Relaxed structures: V3B2

In V3B2, one V atom in 18 (12-fold site) was replaced by Y, La or Er. All runs used one cell of 30 atoms, in which the atoms and the lattice relaxed.

V3B2 (P4/mbm), relaxed in PBEsol:
{"group": "P4/mbm", "cell": {"a": 5.676, "c": 2.984}, "sites": [["B", "4g", 0.1113, 0.3887, 0], ["V", "2a", 0, 0, 0], ["V", "4h", 0.1785, 0.6785, 0.5]]}

Y substituting for V (12-fold site) in V3B2 (P4/mbm), 1 in 18, relaxed in PBEsol:
{"group": "P4/m", "cell": {"a": 5.753, "c": 9.043}, "sites": [["B", "4j", 0.1187, 0.4085, 0], ["B", "8l", 0.1101, 0.3885, 0.3354], ["V", "1c", 0.5, 0.5, 0], ["V", "2g", 0, 0, 0.3382], ["V", "2h", 0.5, 0.5, 0.3344], ["V", "4k", 0.1783, 0.6786, 0.5], ["V", "8l", 0.1834, 0.6718, 0.1721], ["Y", "1a", 0, 0, 0]]}

La substituting for V (12-fold site) in V3B2 (P4/mbm), 1 in 18, relaxed in PBEsol:
{"group": "P4/m", "cell": {"a": 5.747, "c": 9.081}, "sites": [["B", "4j", 0.1238, 0.4196, 0], ["B", "8l", 0.111, 0.3892, 0.3367], ["La", "1a", 0, 0, 0], ["V", "1c", 0.5, 0.5, 0], ["V", "2g", 0, 0, 0.3403], ["V", "2h", 0.5, 0.5, 0.3345], ["V", "4k", 0.1781, 0.6784, 0.5], ["V", "8l", 0.1815, 0.6757, 0.1726]]}

Er substituting for V (12-fold site) in V3B2 (P4/mbm), 1 in 18, spin-polarized, relaxed in PBEsol:
{"group": "P4/m", "cell": {"a": 5.744, "c": 9.011}, "sites": [["B", "4j", 0.1171, 0.4053, 0], ["B", "8l", 0.1102, 0.3888, 0.3351], ["Er", "1a", 0, 0, 0], ["V", "1c", 0.5, 0.5, 0], ["V", "2g", 0, 0, 0.3372], ["V", "2h", 0.5, 0.5, 0.3342], ["V", "4k", 0.1783, 0.6785, 0.5], ["V", "8l", 0.1826, 0.6734, 0.1708]]}
